Magnetic moments of Na3ErV2O8 (P21/c)

The starting structure is Materials Project mp-555537.

VASP relaxed the atoms and the lattice in PBE+U, with PBE PAW potentials (O, Na_pv, V_pv, Er_3), a 520 eV cutoff, Gaussian smearing of 0.05 eV, U = 3.25 eV on V d and 5×2×3 k-points along the computed cell's own vectors. r2SCAN was run once at that geometry, with no U, from the same starting spins. The spins are collinear and spin–orbit coupling is left out, so no moment has an orbital part. An atom's moment is the part within a sphere round it, so the atoms' moments needn't add up to the cell's.

Computing times, on virtual CPUs of a shared Intel Xeon server
Method | k-points | Work | Runs | Total CPU time
PBE+U (VASP) | 5×2×3 | 1 cell of 28 atoms, relaxed | 4 | 3.4 h
r2SCAN (VASP) | 5×2×3 | 1 cell of 28 atoms, fixed geometry | 1 | 94 min
A total includes any relaxation, mostly from another method's geometry, and further runs for band edges, spin states, other properties or references, whose cells and meshes can differ.

The 4f electrons of Er are frozen in the core, as in Er³⁺, so no computed moment includes theirs. By Hund's rules the free ion has 9 μB, from spin and orbit together, and a crystal's field can lower that. The PBE+U formation energy is against the pure elements, each relaxed by the same method but with no U on V. It includes the fitted corrections of Wang et al. (2021) that the Materials Project uses: −0.687 eV for each O and −1.700 eV for each V. In a test on known compounds, such values lay typically 0.05 eV per atom from measured enthalpies, and over 0.18 in one case of ten. It doesn't show whether the crystal is stable against other compounds.

The crystal is monoclinic (P21/c). Its 28-atom cell in fractional coordinates:
a, b, c = 5.58, 9.83, 8.916 Å; α, β, γ = 90°, 125.35°, 90°
O 0.1423 0.6317 0.4689
O 0.8577 0.3683 0.5311
O 0.2668 0.4024 0.9072
O 0.8577 0.1317 0.0311
O 0.5181 0.8632 0.8058
O 0.8027 0.6407 0.7406
O 0.1423 0.8683 0.9689
O 0.7332 0.9024 0.5928
O 0.7332 0.5976 0.0928
O 0.1973 0.1407 0.7594
O 0.2668 0.0976 0.4072
O 0.5181 0.6368 0.3058
O 0.4819 0.1368 0.1942
O 0.4819 0.3632 0.6942
O 0.1973 0.3593 0.2594
O 0.8027 0.8593 0.2406
Na 0.6968 0.1426 0.7065
Na 0 0.5 0
Na 0.3032 0.6426 0.7935
Na 0.3032 0.8574 0.2935
Na 0.6968 0.3574 0.2065
Na 0 0 0.5
V 0.7962 0.6824 0.2778
V 0.2038 0.1824 0.2222
V 0.2038 0.3176 0.7222
V 0.7962 0.8176 0.7778
Er 0.5 0 0
Er 0.5 0.5 0.5

Spin moments in μB, without the 4f electrons of Er, in the same order of atoms:
PBE+U: 0.00 0.00 0.00 0.00 0.00 0.00 0.00 0.00 0.00 0.00 0.00 0.00 0.00 0.00 0.00 0.00 0.00 0.00 0.00 0.00 0.00 0.00 0.00 0.00 0.00 0.00 0.00 0.00
r2SCAN: 0.00 0.00 0.00 0.00 0.00 0.00 0.00 0.00 0.00 0.00 0.00 0.00 0.00 0.00 0.00 0.00 0.00 0.00 0.00 0.00 0.00 0.00 0.00 0.00 0.00 0.00 0.00 0.00

Property | Method and value
Net spin moment of the 28-atom cell, without the 4f electrons of Er | PBE+U gives 0.00 μB, r2SCAN gives 0.00 μB
Formation energy | PBE+U gives −2.702 eV/atom
Volume | PBE+U gives 14.24 Å³ per atom

In PBE+U the state given has no atom with a moment of 0.1 μB or more, and a gap at the computed k-points. Its spins started with sizes of 3 μB on V. The crystal was first relaxed from a start with parallel spins, and two other patterns of signs were then tried at that geometry. Both ended with much the same moments as the first. An order that wasn't tried may lie lower. The relaxation kept the symmetry of the atoms and their starting spins. Any distortions of under 0.02 Å were then averaged out.